Relaxed structures from a DFT study of interstitial Au in AlN (P63mc)

They can include metastable forms and reference structures, such as a clean host or a free molecule. Learned potentials proposed many of the starting structures, and made any amorphous part.

A periodic cell (Al32AuN32, charge -2, net moment 1 μB), relaxed in DD-RSH-CAM:
65
Lattice="7.7677 2.6908 -4.9791 -1.5535 8.0724 -4.9791 7.7677 2.6908 4.9791" pbc="T T T"
Au 6.564 10.129 -8.872
Al 3.105 8.977 -7.344
N 4.672 9.873 -7.15
N 7.821 9.782 -7.06
Al 6.186 8.808 -6.984
N 10.833 11.687 -5.708
N 7.803 6.229 -5.55
N 4.611 6.261 -5.556
N 2.959 8.901 -5.449
N 9.508 8.905 -5.352
Al 12.543 12.498 -5.446
Al 4.543 9.935 -5.155
N 6.206 8.859 -5.111
Al 7.866 9.891 -5.117
Al 7.77 4.363 -5.004
Al 3.029 7.134 -4.964
Al 6.216 6.985 -4.94
Al 9.345 7.114 -4.932
Al 10.985 9.968 -4.938
N 4.535 9.942 -3.208
N 4.676 4.465 -3.07
N 10.778 4.487 -3.08
N 6.195 6.997 -3.146
N 3.081 7.128 -3.068
N 9.3 7.138 -3.066
N 12.34 7.227 -3.084
Al 6.148 8.906 -3.062
N 7.851 9.931 -3.088
N 10.938 9.934 -3.059
N 1.577 4.503 -3.047
N 7.75 4.528 -2.979
N 13.993 9.862 -2.945
Al 9.414 8.95 -2.654
Al 3.047 8.97 -2.619
Al 0.02 3.593 -2.453
Al 3.139 3.59 -2.475
Al 4.665 6.267 -2.464
Al 10.844 6.277 -2.473
Al 12.424 8.98 -2.457
Al 7.735 6.313 -2.426
Al 6.213 3.636 -2.338
Al 9.307 3.61 -2.311
Al 1.631 6.232 -2.284
N 6.176 8.819 -1.242
N 1.568 1.039 -0.899
Al 7.688 9.886 -0.932
N 13.914 6.331 -0.739
N 9.322 8.961 -0.737
N 3.132 3.573 -0.58
N 4.688 6.328 -0.578
N 10.851 6.326 -0.586
N 6.187 3.764 -0.463
N 7.738 6.397 -0.535
N 9.317 3.74 -0.411
Al 3.01 1.767 -0.009
Al 4.615 4.569 0.03
Al 7.729 4.625 0.029
Al 10.942 4.554 -0.016
Al 9.297 7.245 0.006
Al 12.423 7.159 -0.005
Al 6.173 7.386 -0.003
N 10.991 4.54 1.846
N 7.732 4.555 1.867
Al 9.354 3.723 2.235
Al 6.165 3.642 2.362

A periodic cell (Al32AuN32, charge -3), relaxed in DD-RSH-CAM:
65
Lattice="7.7677 2.6908 -4.9791 -1.5535 8.0724 -4.9791 7.7677 2.6908 4.9791" pbc="T T T"
Au 6.655 10.12 -8.894
Al 3.128 8.98 -7.362
N 4.677 9.895 -7.116
Al 6.173 8.808 -6.999
N 7.824 9.746 -7.023
N 10.795 11.682 -5.754
N 4.604 6.243 -5.537
N 7.818 6.204 -5.524
N 2.955 8.894 -5.46
Al 12.542 12.419 -5.365
N 9.534 8.901 -5.329
Al 4.537 9.944 -5.162
N 6.2 8.852 -5.109
Al 7.87 9.883 -5.122
Al 7.799 4.313 -4.98
Al 6.221 6.976 -4.951
Al 3.021 7.13 -4.97
Al 9.35 7.106 -4.923
Al 11.022 9.999 -4.923
N 6.183 7.005 -3.155
N 4.52 9.943 -3.236
N 4.671 4.464 -3.065
N 10.77 4.498 -3.093
N 3.073 7.121 -3.076
N 9.292 7.136 -3.058
N 12.34 7.219 -3.071
Al 6.139 8.917 -3.091
N 7.871 9.943 -3.12
N 1.579 4.494 -3.036
N 10.948 9.924 -3.042
N 7.727 4.554 -2.939
N 14.002 9.821 -2.865
Al 9.419 8.949 -2.67
Al 3.038 8.972 -2.64
Al 3.144 3.582 -2.473
Al 4.665 6.27 -2.464
Al 10.836 6.276 -2.472
Al 0.027 3.568 -2.424
Al 9.293 3.59 -2.351
Al 7.712 6.335 -2.401
Al 12.427 8.965 -2.432
Al 6.212 3.648 -2.326
Al 1.64 6.224 -2.259
N 6.196 8.861 -1.29
N 1.586 1.08 -0.979
Al 7.696 9.928 -0.991
N 9.319 8.964 -0.753
N 13.917 6.291 -0.708
N 3.14 3.572 -0.577
N 4.691 6.329 -0.586
N 10.838 6.333 -0.587
N 6.176 3.779 -0.456
N 7.71 6.433 -0.51
N 9.3 3.746 -0.422
Al 3.003 1.757 -0.023
Al 4.614 4.581 0.039
Al 7.71 4.649 0.019
Al 10.933 4.553 -0.049
Al 12.426 7.141 0.005
Al 9.281 7.257 0.01
Al 6.12 7.48 0.043
N 11.017 4.544 1.81
N 7.722 4.546 1.856
Al 9.366 3.737 2.173
Al 6.168 3.62 2.387

A periodic cell (Al32AuN32, charge -3, net moment 2 μB), relaxed in DD-RSH-CAM:
65
Lattice="7.7677 2.6908 -4.9791 -1.5535 8.0724 -4.9791 7.7677 2.6908 4.9791" pbc="T T T"
N 7.977 9.808 -7.988
Au 4.719 9.868 -7.954
Al 6.558 8.8 -7.266
N 10.842 11.539 -5.797
N 4.724 6.252 -5.534
N 7.863 6.253 -5.538
N 9.417 8.944 -5.538
N 3.049 8.884 -5.412
N 6.4 8.892 -5.401
Al 12.274 12.676 -5.301
Al 4.721 9.86 -5.188
Al 9.41 7.154 -4.991
Al 4.741 4.347 -4.876
Al 7.777 4.46 -4.929
Al -0.025 7.148 -4.898
Al 3.155 7.091 -4.935
Al 6.285 7.107 -4.912
Al 7.888 9.884 -4.911
Al 10.928 9.915 -4.929
N 4.679 9.885 -3.157
N 1.71 4.424 -3.054
N 10.854 4.523 -3.096
N 3.181 7.176 -3.092
N 9.352 7.187 -3.106
N 12.41 7.219 -3.095
N 7.867 4.616 -3.025
N 6.285 7.204 -3.035
N 7.803 9.835 -3.035
N 10.836 9.758 -3.025
N 14.164 9.758 -3.009
N 4.75 4.789 -2.898
Al 3.413 3.44 -2.61
Al 3.09 8.974 -2.646
Al 0.169 3.501 -2.45
Al 1.738 6.22 -2.45
Al 10.888 6.3 -2.488
Al 6.232 8.988 -2.55
Al 9.361 3.566 -2.443
Al 7.841 6.363 -2.438
Al 4.715 6.464 -2.364
Al 9.31 8.907 -2.437
Al 12.493 8.99 -2.443
Al 6.277 3.979 -2.298
Al 10.59 11.454 -2.298
N 14.095 6.412 -0.817
N 10.824 6.337 -0.657
N 6.237 8.986 -0.671
N 3.198 3.565 -0.61
N 9.401 3.59 -0.556
N 7.798 6.327 -0.551
N 9.32 8.962 -0.55
N 1.535 0.854 -0.478
N 4.715 6.36 -0.478
N 6.285 3.724 -0.433
Al 3.088 1.797 0.017
Al 4.675 4.543 0.018
Al 7.891 4.529 0.044
Al 9.366 7.179 0.037
Al 11.06 4.528 0.103
Al 6.251 7.256 0.082
N 12.486 5.378 0.908
N 7.829 4.464 1.888
N 10.681 4.299 2.08
Al 6.227 3.644 2.334
Al 9.213 3.492 2.616

A periodic cell (Al32AuN32, charge +4, net moment 1 μB), relaxed in HSE06:
65
Lattice="7.7677 2.6908 -4.9791 -1.5535 8.0724 -4.9791 7.7677 2.6908 4.9791" pbc="T T T"
N 7.69 9.922 -8.063
N 4.679 9.906 -7.452
Al 3.09 8.944 -7.406
Al 6.244 8.89 -7.243
N 7.791 6.344 -5.653
N 10.821 11.629 -5.691
N 9.349 8.971 -5.583
N 4.721 6.258 -5.535
N 3.093 8.947 -5.478
N 6.281 8.928 -5.381
Al 3.165 7.127 -4.988
Al 9.324 7.171 -4.98
Al 4.675 9.784 -5.001
Al 10.889 9.903 -4.98
Al 4.685 4.493 -4.887
Al 6.257 7.107 -4.918
Al 7.845 9.848 -4.934
Au 7.543 2.755 -4.105
N 1.588 4.519 -3.121
N 10.818 4.501 -3.09
N 3.099 7.126 -3.116
N 9.316 7.133 -3.086
N 7.856 9.838 -3.066
N 10.909 9.893 -3.083
N 13.967 9.921 -3.076
N 4.685 4.491 -2.979
N 6.238 7.139 -3.029
N 12.369 7.227 -3.044
N 4.654 9.829 -2.932
N 7.706 4.347 -2.733
Al 0.021 3.75 -2.578
Al 2.967 8.878 -2.627
Al 6.334 8.931 -2.625
Al 3.113 3.604 -2.478
Al 1.594 6.256 -2.484
Al 4.659 6.292 -2.459
Al 7.781 6.258 -2.479
Al 10.874 6.28 -2.453
Al 9.407 8.92 -2.531
Al 12.441 8.992 -2.446
Al 9.393 3.619 -2.308
Al 6.083 3.661 -2.09
Al 4.555 9.869 -0.979
Al 0.039 1.87 -0.914
N 1.63 0.89 -0.712
N 3.105 3.601 -0.592
N 4.674 6.336 -0.577
N 7.779 6.306 -0.554
N 10.938 6.276 -0.566
N 9.428 8.917 -0.645
N 6.239 9.084 -0.579
N 14.023 6.282 -0.507
N 9.376 3.594 -0.445
N 6.203 3.632 -0.169
Al 7.974 9.847 -0.17
Al 3.09 1.834 0.005
Al 10.96 4.514 0.026
Al 7.868 4.557 0.047
Al 6.202 7.223 0.023
Al 9.385 7.164 -0.021
Al 4.522 4.599 0.059
Al 6.175 3.634 1.858
N 10.961 4.516 1.896
N 7.82 4.527 2.054
Al 9.473 3.548 2.361

A periodic cell (Al32AuN32, net moment 1 μB), relaxed in HSE06:
65
Lattice="7.7677 2.6908 -4.9791 -1.5535 8.0724 -4.9791 7.7677 2.6908 4.9791" pbc="T T T"
N 4.805 9.9 -8.344
N 7.774 9.875 -8.053
Al 6.191 8.989 -7.486
N 4.624 6.33 -5.563
N 7.742 6.302 -5.554
N 9.239 8.947 -5.576
N 6.187 8.995 -5.543
N 10.876 11.66 -5.519
Al 12.564 12.634 -5.253
Al 10.879 9.717 -5.218
Al 4.653 4.528 -4.976
Al 7.74 4.525 -4.956
Al 0.032 7.202 -4.964
Al 6.191 7.199 -4.983
Al 7.751 9.881 -4.961
Al 9.267 7.198 -4.943
Al 3.11 7.116 -4.779
Al 4.755 9.897 -4.721
N 3.089 8.928 -4.564
Al 10.878 11.632 -3.6
N 10.881 9.8 -3.296
N 1.538 4.482 -3.074
N 4.657 4.482 -3.091
N 7.716 4.506 -3.065
N 6.215 7.186 -3.089
N 9.279 7.23 -3.055
N 12.418 7.208 -3.066
N 7.796 9.903 -3.07
N 13.979 9.881 -3.055
N 10.75 4.567 -2.82
N 3.111 7.056 -2.843
N 4.768 9.936 -2.823
Al 3.1 8.969 -2.626
Al 6.18 3.534 -2.51
Al -0.004 3.607 -2.469
Al 3.105 3.561 -2.516
Al 9.216 3.572 -2.457
Al 1.5 6.237 -2.457
Al 4.723 6.231 -2.462
Al 7.761 6.29 -2.472
Al 10.841 6.392 -2.462
Al 6.31 8.951 -2.461
Al 9.359 9.035 -2.501
Al 12.396 9.023 -2.506
Au 4.627 1.617 -1.503
N 1.539 0.934 -0.554
N 9.228 3.559 -0.607
N 4.746 6.236 -0.597
N 7.788 6.292 -0.578
N 10.865 6.389 -0.605
N 13.97 6.38 -0.607
N 6.321 8.932 -0.611
N 9.362 9.023 -0.576
N 3.056 3.617 -0.519
N 6.23 3.586 -0.523
Al 10.743 4.57 -0.269
Al 4.662 4.475 0.028
Al 7.759 4.515 0.032
Al 6.243 7.176 0.028
Al 9.312 7.218 0.013
Al 2.978 1.84 0.267
N 10.727 4.53 1.62
N 7.767 4.525 1.92
Al 9.33 3.624 2.477
Al 6.22 3.688 2.517

A periodic cell (Al32AuN32, net moment 1 μB), relaxed in DD-RSH-CAM:
65
Lattice="7.7677 2.6908 -4.9791 -1.5535 8.0724 -4.9791 7.7677 2.6908 4.9791" pbc="T T T"
N 4.803 9.901 -8.341
N 7.772 9.875 -8.053
Al 6.191 8.989 -7.488
N 4.624 6.33 -5.561
N 7.743 6.302 -5.554
N 9.244 8.946 -5.578
N 6.188 8.995 -5.541
N 10.876 11.663 -5.509
Al 10.879 9.718 -5.213
Al 12.567 12.635 -5.246
Al 4.652 4.529 -4.977
Al 7.741 4.525 -4.957
Al 0.031 7.201 -4.964
Al 6.192 7.198 -4.981
Al 7.753 9.879 -4.964
Al 9.27 7.196 -4.945
Al 3.109 7.122 -4.779
Al 4.755 9.895 -4.718
N 3.091 8.932 -4.56
Al 10.878 11.633 -3.597
N 10.881 9.802 -3.294
N 1.535 4.484 -3.075
N 4.658 4.481 -3.092
N 7.72 4.508 -3.067
N 6.214 7.187 -3.087
N 9.282 7.231 -3.056
N 12.418 7.207 -3.064
N 7.793 9.902 -3.072
N 13.979 9.883 -3.059
N 10.75 4.565 -2.821
N 3.11 7.056 -2.845
N 4.767 9.936 -2.825
Al 3.101 8.969 -2.628
Al 6.185 3.539 -2.515
Al -0.005 3.607 -2.47
Al 3.102 3.564 -2.521
Al 9.218 3.572 -2.456
Al 1.5 6.238 -2.457
Al 4.719 6.232 -2.463
Al 7.762 6.291 -2.473
Al 10.841 6.388 -2.461
Al 6.308 8.953 -2.459
Al 9.357 9.036 -2.503
Al 12.397 9.024 -2.507
Au 4.627 1.615 -1.504
N 1.541 0.935 -0.552
N 9.228 3.559 -0.608
N 4.743 6.233 -0.599
N 7.786 6.29 -0.579
N 10.864 6.388 -0.605
N 13.97 6.38 -0.608
N 6.32 8.933 -0.611
N 9.361 9.023 -0.575
N 3.059 3.612 -0.52
N 6.227 3.581 -0.525
Al 10.74 4.571 -0.264
Al 4.662 4.473 0.03
Al 7.756 4.513 0.031
Al 6.241 7.174 0.025
Al 9.31 7.218 0.012
Al 2.981 1.838 0.27
N 10.729 4.531 1.621
N 7.766 4.524 1.919
Al 9.331 3.625 2.474
Al 6.22 3.687 2.519

A periodic cell (Al32AuN32, charge +2, atomic moments summing to 0.8 μB), relaxed in r2SCAN:
65
Lattice="7.7677 2.6908 -4.9791 -1.5535 8.0724 -4.9791 7.7677 2.6908 4.9791" pbc="T T T"
N 7.749 9.915 -8.257
N 4.673 9.902 -8.064
Al 6.213 8.996 -7.484
Al 3.116 9.069 -7.457
Au 9.081 9.655 -6.61
N 4.718 6.263 -5.571
N 7.785 6.337 -5.586
N 6.196 9.01 -5.551
N 3.088 9.06 -5.586
N 10.879 11.643 -5.556
Al 3.194 7.257 -5.281
Al 4.67 4.48 -4.974
Al 7.733 4.533 -5.007
Al 6.225 7.205 -4.981
Al 4.626 9.915 -4.977
Al 12.409 12.594 -4.973
Al 9.316 7.12 -4.851
N 9.335 8.984 -4.771
Al 10.979 9.928 -4.763
Al 7.583 9.939 -4.699
Al 1.589 6.116 -3.707
N 1.55 4.356 -3.328
N 3.1 7.188 -3.237
N 4.636 4.501 -3.082
N 7.72 4.502 -3.118
N 10.859 4.492 -3.103
N 6.163 7.198 -3.091
N 12.425 7.199 -3.106
N 4.62 9.883 -3.084
N 14.003 9.904 -3.084
N 9.299 7.105 -2.93
N 10.961 9.933 -2.863
N 7.673 9.917 -2.845
Al 9.272 3.664 -2.553
Al 9.328 8.979 -2.649
Al 3.081 3.612 -2.526
Al 6.189 3.61 -2.495
Al 4.62 6.278 -2.493
Al 7.679 6.261 -2.512
Al 10.923 6.261 -2.509
Al 3.082 8.986 -2.512
Al 12.508 8.958 -2.47
Al 6.11 8.953 -2.445
N 1.536 0.996 -0.609
N 3.065 3.634 -0.612
N 6.172 3.608 -0.603
N 9.28 3.593 -0.574
N 7.668 6.234 -0.649
N 10.947 6.223 -0.644
N 4.62 6.311 -0.582
N 13.981 6.294 -0.608
N 9.323 8.938 -0.58
N 6.153 8.962 -0.579
Al 9.309 6.961 -0.295
Al 7.676 9.955 -0.268
Al 3.091 1.844 -0.012
Al 4.627 4.511 -0.021
Al 7.694 4.491 0.004
Al 10.881 4.469 0.004
Al 6.193 7.182 0.003
N 7.735 4.512 1.891
N 10.868 4.498 1.888
Al 6.2 3.604 2.481
Al 9.296 3.689 2.505
Al 7.784 6.314 2.455

A periodic cell (Al32AuN32, atomic moments summing to 0.7 μB), relaxed in r2SCAN:
65
Lattice="7.7677 2.6908 -4.9791 -1.5535 8.0724 -4.9791 7.7677 2.6908 4.9791" pbc="T T T"
N 7.62 9.912 -8.342
N 4.659 9.906 -8.04
Al 6.223 9.009 -7.48
Al 3.112 9.072 -7.44
Au 9.289 9.694 -6.486
N 4.766 6.243 -5.592
N 7.806 6.331 -5.559
N 3.093 9.072 -5.585
N 6.198 9.005 -5.535
N 10.893 11.663 -5.497
Al 3.239 7.252 -5.254
Al 4.694 4.487 -4.95
Al 7.755 4.528 -4.965
Al 6.246 7.201 -4.964
Al 4.632 9.907 -4.956
Al 12.425 12.587 -4.947
Al 9.322 7.112 -4.781
Al 7.639 9.911 -4.713
Al 10.968 9.897 -4.721
N 9.303 8.924 -4.558
Al 1.558 6.252 -3.599
N 3.254 7.207 -3.366
N 1.562 4.419 -3.302
N 4.657 4.498 -3.056
N 7.754 4.48 -3.073
N 10.871 4.479 -3.093
N 6.218 7.182 -3.075
N 12.427 7.187 -3.087
N 4.607 9.884 -3.065
N 14.01 9.906 -3.07
N 9.326 7.056 -2.844
N 10.978 9.936 -2.818
N 7.644 9.95 -2.816
Al 9.312 8.968 -2.619
Al 3.074 3.642 -2.503
Al 6.21 3.606 -2.469
Al 9.321 3.557 -2.509
Al 0.04 3.656 -2.503
Al 7.714 6.236 -2.459
Al 10.937 6.228 -2.463
Al 4.639 6.295 -2.505
Al 3.071 8.913 -2.504
Al 6.11 8.952 -2.46
Al 12.523 8.953 -2.464
N 1.543 1.01 -0.602
N 3.072 3.643 -0.583
N 6.189 3.611 -0.576
N 10.967 6.237 -0.597
N 4.633 6.305 -0.565
N 7.685 6.256 -0.6
N 14.002 6.29 -0.582
N 6.124 8.938 -0.609
N 9.268 3.62 -0.512
N 9.321 8.967 -0.542
Al 7.637 9.952 -0.274
Al 9.327 7.022 -0.247
Al 3.098 1.841 0.003
Al 4.639 4.509 -0.003
Al 7.711 4.508 0.039
Al 10.875 4.477 0.029
Al 6.197 7.188 0.018
N 7.727 4.541 1.925
N 10.864 4.519 1.913
Al 6.208 3.598 2.504
Al 9.289 3.703 2.519

A periodic cell (Al32AuN32, atomic moments summing to 0.7 μB), relaxed in r2SCAN:
65
Lattice="7.7677 2.6908 -4.9791 -1.5535 8.0724 -4.9791 7.7677 2.6908 4.9791" pbc="T T T"
N 4.808 9.898 -8.345
N 7.772 9.873 -8.054
Al 6.192 8.986 -7.485
N 4.625 6.334 -5.562
N 7.742 6.302 -5.555
N 9.238 8.946 -5.579
N 6.187 8.996 -5.544
N 10.874 11.658 -5.521
Al 12.561 12.634 -5.254
Al 10.88 9.713 -5.226
Al 4.652 4.532 -4.976
Al 7.739 4.526 -4.956
Al 0.032 7.201 -4.964
Al 6.193 7.2 -4.981
Al 7.75 9.879 -4.961
Al 9.265 7.199 -4.94
Al 3.107 7.112 -4.781
Al 4.754 9.897 -4.722
N 3.089 8.923 -4.558
Al 10.879 11.634 -3.599
N 10.883 9.8 -3.302
N 1.54 4.48 -3.073
N 4.657 4.479 -3.093
N 7.714 4.503 -3.065
N 6.213 7.186 -3.087
N 9.281 7.232 -3.054
N 12.418 7.21 -3.066
N 7.796 9.905 -3.07
N 13.978 9.88 -3.056
N 10.751 4.569 -2.815
N 3.112 7.056 -2.844
N 4.763 9.936 -2.818
Al 3.098 8.968 -2.619
Al 6.178 3.531 -2.504
Al -0.004 3.606 -2.469
Al 3.107 3.557 -2.509
Al 9.217 3.571 -2.46
Al 1.5 6.236 -2.459
Al 4.722 6.228 -2.463
Al 7.762 6.289 -2.475
Al 10.842 6.394 -2.46
Al 6.309 8.953 -2.464
Al 9.361 9.038 -2.503
Al 12.395 9.024 -2.503
Au 4.629 1.622 -1.507
N 1.537 0.933 -0.556
N 9.231 3.557 -0.609
N 4.753 6.237 -0.597
N 7.788 6.29 -0.582
N 10.864 6.392 -0.602
N 13.968 6.381 -0.606
N 6.319 8.934 -0.613
N 9.36 9.022 -0.58
N 3.054 3.62 -0.512
N 6.232 3.59 -0.518
Al 10.744 4.571 -0.274
Al 4.661 4.477 0.029
Al 7.764 4.515 0.032
Al 6.248 7.178 0.029
Al 9.309 7.219 0.015
Al 2.978 1.838 0.266
N 10.727 4.53 1.616
N 7.766 4.524 1.919
Al 9.33 3.627 2.478
Al 6.219 3.69 2.518
